Relaxed structures: K3W4O12

A uniaxial stress strained K3W4O12 along [001]. Positive strain is tensile. Indices refer to the conventional cell of the ordered crystal (Im-3m). The atoms and the rest of the lattice relaxed, so that the only stress is the imposed one.

K3W4O12 (Im-3m), -2% uniaxial strain along [001], relaxed in PBEsol:
{"group": "I4/mmm", "cell": {"a": 7.793, "c": 7.617}, "sites": [["K", "2b", 0, 0, 0.5], ["K", "4c", 0, 0.5, 0], ["O", "8h", 0.249, 0.249, 0.5], ["O", "16n", 0, 0.2509, 0.2509], ["W", "8f", 0.25, 0.25, 0.25]]}

K3W4O12 (Im-3m), -1% uniaxial strain along [001], relaxed in PBEsol:
{"group": "I4/mmm", "cell": {"a": 7.783, "c": 7.695}, "sites": [["K", "2b", 0, 0, 0.5], ["K", "4c", 0, 0.5, 0], ["O", "8h", 0.249, 0.249, 0.5], ["O", "16n", 0, 0.251, 0.251], ["W", "8f", 0.25, 0.25, 0.25]]}

K3W4O12 (Im-3m), +1% uniaxial strain along [001], relaxed in PBEsol:
{"group": "I4/mmm", "cell": {"a": 7.762, "c": 7.85}, "sites": [["K", "2b", 0, 0, 0.5], ["K", "4c", 0, 0.5, 0], ["O", "8h", 0.249, 0.249, 0.5], ["O", "16n", 0, 0.251, 0.2511], ["W", "8f", 0.25, 0.25, 0.25]]}

K3W4O12 (Im-3m), +2% uniaxial strain along [001], relaxed in PBEsol:
{"group": "I4/mmm", "cell": {"a": 7.753, "c": 7.928}, "sites": [["K", "2b", 0, 0, 0.5], ["K", "4c", 0, 0.5, 0], ["O", "8h", 0.2488, 0.2488, 0.5], ["O", "16n", 0, 0.2511, 0.251], ["W", "8f", 0.25, 0.25, 0.25]]}

K3W4O12 (Im-3m), +2% uniaxial strain along [001], other dimensions held, relaxed in PBEsol:
{"group": "I4/mmm", "cell": {"a": 7.772, "c": 7.928}, "sites": [["K", "2b", 0, 0, 0.5], ["K", "4c", 0, 0.5, 0], ["O", "8h", 0.2489, 0.2489, 0.5], ["O", "16n", 0, 0.2511, 0.2512], ["W", "8f", 0.25, 0.25, 0.25]]}
